HfSnPtTe6 (Cm)

HfSnPtTe6 was modelled from TiSnPtS6 (Cm; itself made from SnS2 by substitution) by replacing S by Te, then replacing Ti by Hf.

We optimised the atoms and lattice with plane-wave r2SCAN in VASP, keeping the symmetry. We then ran the hybrid HSE06 (VASP) on the result. For comparison we relaxed it with PBEsol (VASP) and the machine-learned potential MACE-MPA-0.

Computing times, on virtual CPUs of a shared AMD EPYC server
Method | k-points | One run
r2SCAN (VASP) | 8×8×4 | not given
r2SCAN (GPAW) | 8×8×4 | 19 min on 8 CPUs
PBEsol (VASP) | 8×8×4 | not given
TPSS (VASP) | 8×8×4 | not given
HSE06 (VASP) | 4×4×2 | not given
sX-LDA (VASP) | 4×4×2 | not given
MACE-MPA-0 | n/a | under 1 s on 1 CPU
One run is the wall time to compute the 9-atom cell from scratch, at fixed geometry with those k-points, plus any analysis of its bands, orbitals and charges, which differs between methods.

Spin-orbit coupling is left out of the properties listed below, though the crystal holds Pt and Te. The density of states is a broadened average over interpolated bands, and can be 20% or more from the value at the Fermi level itself.

Monoclinic, Cm (No. 8), with a = 15.821 Å, b = 4.051 Å, c = 9.458 Å, β = 107.9°
Te 2a (0.8074, 0, 0.829), 2a (0.1909, 0, 0.136), 2a (0.1454, 0, 0.542), 2a (0.5069, 0, 0.786), 2a (0.4796, 0, 0.215), 2a (0.8638, 0, 0.480)
Hf 2a (0.6788, 0, 0.353)
Sn 2a (0.9969, 0, 0.004)
Pt 2a (0.3303, 0, 0.654)

Property | Method and value
Band gap (eV) | r2SCAN gives 0.33, HSE06 gives 0.52, PBEsol gives 0.00
Formation energy (eV/atom) | r2SCAN gives −0.480, PBEsol gives −0.388, MACE-MPA-0 gives −0.441
Volume per atom (Å³) | r2SCAN gives 32.05, PBEsol gives 28.43, MACE-MPA-0 gives 31.19
Bulk modulus (GPa) | MACE-MPA-0 gives 14
Density of states at E_F (states/eV per atom) | PBEsol gives 0.32

In r2SCAN the gap is indirect; the valence edge is mainly Te p; the conduction edge is mainly Te p and Sn s.

At 0 K, MACE-MPA-0 finds no imaginary vibration in a supercell of 72 atoms.